Crystal record: Cu2InGa4 (C2/m)

This crystal was derived from Ag2InGa4 (C2/m) by replacing Ag by Cu.

Method
Structure relaxed by PBEsol in the program GPAW. Relaxed separately: the machine-learned potential PET-MAD-S 1.6.

Computing times, on virtual CPUs of a shared AMD EPYC server
Method | k-points | One run
PBEsol (GPAW) | 8×8×7 | 6 min on 2 CPUs
r2SCAN (VASP) | 8×8×7 | not given
PET-MAD-S 1.6 | n/a | under 1 s on 1 CPU
One run is the wall time to compute the 7-atom cell from scratch, at fixed geometry with those k-points, plus any analysis of its bands, orbitals and charges, which differs between methods.

The cell's proportions changed by 24% as it relaxed. The density of states is a broadened average over interpolated bands, and can be 20% or more from the value at the Fermi level itself.

Properties
Method | Formation energy (eV/atom) | Volume per atom (Å³) | Density of states at E_F (states/eV per atom)
PBEsol | 0.024 | 17.02 | 0.33
PET-MAD-S 1.6 | 0.055 | 17.06 | n/a

It has no band gap in PBEsol.

Stability
At 0 K, PET-MAD-S 1.6 finds almost no stiffness against one strain. In PBEsol it is unstable against its elements.

Structure
Monoclinic, C2/m (No. 12), with a = 8.320 Å, b = 5.184 Å, c = 5.945 Å, β = 111.7°
Ga 8j (0.334, 0.250, 0.330)
Cu 4i (0.561, 0, 0.231)
In 2a (0, 0, 0)